Relaxed structures: YP

Films of YP with (001) faces were cut to different thicknesses. Each has the bulk's composition, and bare surfaces. The in-plane lattice was held at the bulk's, and all atoms relaxed.

The (001) surface of YP (Fm-3m), 8.4 Å film, relaxed in PBEsol (GPAW):
6
Lattice="3.9601 0 0 0 3.9601 0 0 0 18.6041" pbc="T T F"
P 1.98 1.98 6.465
Y 0 0 6.584
P 0 0 9.302
Y 1.98 1.98 9.302
Y 0 0 12.02
P 1.98 1.98 12.139

The (001) surface of YP (Fm-3m), 8.4 Å film, relaxed in LDA (our DFT code):
6
Lattice="3.931 0 0 0 3.931 0 0 0 18.6041" pbc="T T F"
P 1.966 1.966 6.491
Y 0 0 6.602
P 0 0 9.302
Y 1.966 1.966 9.302
Y 0 0 12.003
P 1.966 1.966 12.113

The (001) surface of YP (Fm-3m), 8.4 Å film, relaxed in r2SCAN (our DFT code):
6
Lattice="4.0184 0 0 0 4.0184 0 0 0 18.6041" pbc="T T F"
P 2.009 2.009 6.432
Y 0 0 6.551
P 0 0 9.302
Y 2.009 2.009 9.302
Y 0 0 12.053
P 2.009 2.009 12.172

The (001) surface of YP (Fm-3m), 11.2 Å film, relaxed in PBEsol (GPAW):
8
Lattice="3.9601 0 0 0 3.9601 0 0 0 21.4061" pbc="T T F"
P 1.98 1.98 6.453
Y 0 0 6.59
P 0 0 9.316
Y 1.98 1.98 9.292
Y 0 0 12.114
P 1.98 1.98 12.09
Y 1.98 1.98 14.816
P 0 0 14.953

The (001) surface of YP (Fm-3m), 11.2 Å film, relaxed in LDA (our DFT code):
8
Lattice="3.931 0 0 0 3.931 0 0 0 21.4061" pbc="T T F"
P 1.966 1.966 6.488
Y 0 0 6.619
P 0 0 9.325
Y 1.966 1.966 9.306
Y 0 0 12.1
P 1.966 1.966 12.081
Y 1.966 1.966 14.788
P 0 0 14.918

The (001) surface of YP (Fm-3m), 11.2 Å film, relaxed in r2SCAN (our DFT code):
8
Lattice="4.0184 0 0 0 4.0184 0 0 0 21.4061" pbc="T T F"
P 2.009 2.009 6.406
Y 0 0 6.536
P 0 0 9.296
Y 2.009 2.009 9.269
Y 0 0 12.137
P 2.009 2.009 12.11
Y 2.009 2.009 14.87
P 0 0 15.001

The (001) surface of YP (Fm-3m), 14.0 Å film, relaxed in PBEsol (GPAW):
10
Lattice="3.9601 0 0 0 3.9601 0 0 0 24.2081" pbc="T T F"
P 1.98 1.98 6.454
Y 0 0 6.588
P 0 0 9.308
Y 1.98 1.98 9.3
Y 0 0 12.104
P 1.98 1.98 12.104
P 0 0 14.901
Y 1.98 1.98 14.908
Y 0 0 17.62
P 1.98 1.98 17.754

The (001) surface of YP (Fm-3m), 14.0 Å film, relaxed in LDA (our DFT code):
10
Lattice="3.931 0 0 0 3.931 0 0 0 24.2081" pbc="T T F"
P 1.966 1.966 6.501
Y 0 0 6.627
P 0 0 9.328
Y 1.966 1.966 9.324
Y 0 0 12.104
P 1.966 1.966 12.104
P 0 0 14.88
Y 1.966 1.966 14.884
Y 0 0 17.582
P 1.966 1.966 17.707

The (001) surface of YP (Fm-3m), 14.0 Å film, relaxed in r2SCAN (our DFT code):
10
Lattice="4.0184 0 0 0 4.0184 0 0 0 24.2081" pbc="T T F"
P 2.009 2.009 6.387
Y 0 0 6.515
P 0 0 9.27
Y 2.009 2.009 9.255
Y 0 0 12.104
P 2.009 2.009 12.104
P 0 0 14.938
Y 2.009 2.009 14.953
Y 0 0 17.693
P 2.009 2.009 17.821

The (001) surface of YP (Fm-3m), 16.8 Å film, relaxed in PBEsol (GPAW):
12
Lattice="3.9601 0 0 0 3.9601 0 0 0 27.0102" pbc="T T F"
P 1.98 1.98 6.454
Y 0 0 6.59
P 0 0 9.309
Y 1.98 1.98 9.301
Y 0 0 12.111
P 1.98 1.98 12.097
P 0 0 14.914
Y 1.98 1.98 14.899
Y 0 0 17.709
P 1.98 1.98 17.701
Y 1.98 1.98 20.42
P 0 0 20.556

The (001) surface of YP (Fm-3m), 16.8 Å film, relaxed in LDA (our DFT code):
12
Lattice="3.931 0 0 0 3.931 0 0 0 27.0102" pbc="T T F"
P 1.966 1.966 6.51
Y 0 0 6.639
P 0 0 9.341
Y 1.966 1.966 9.335
Y 0 0 12.121
P 1.966 1.966 12.108
P 0 0 14.903
Y 1.966 1.966 14.889
Y 0 0 17.675
P 1.966 1.966 17.67
Y 1.966 1.966 20.371
P 0 0 20.501

The (001) surface of YP (Fm-3m), 16.8 Å film, relaxed in r2SCAN (our DFT code):
12
Lattice="4.0184 0 0 0 4.0184 0 0 0 27.0102" pbc="T T F"
P 2.009 2.009 6.367
Y 0 0 6.497
Y 2.009 2.009 9.237
P 0 0 9.252
Y 0 0 12.09
P 2.009 2.009 12.079
P 0 0 14.931
Y 2.009 2.009 14.92
Y 0 0 17.773
P 2.009 2.009 17.758
Y 2.009 2.009 20.513
P 0 0 20.643
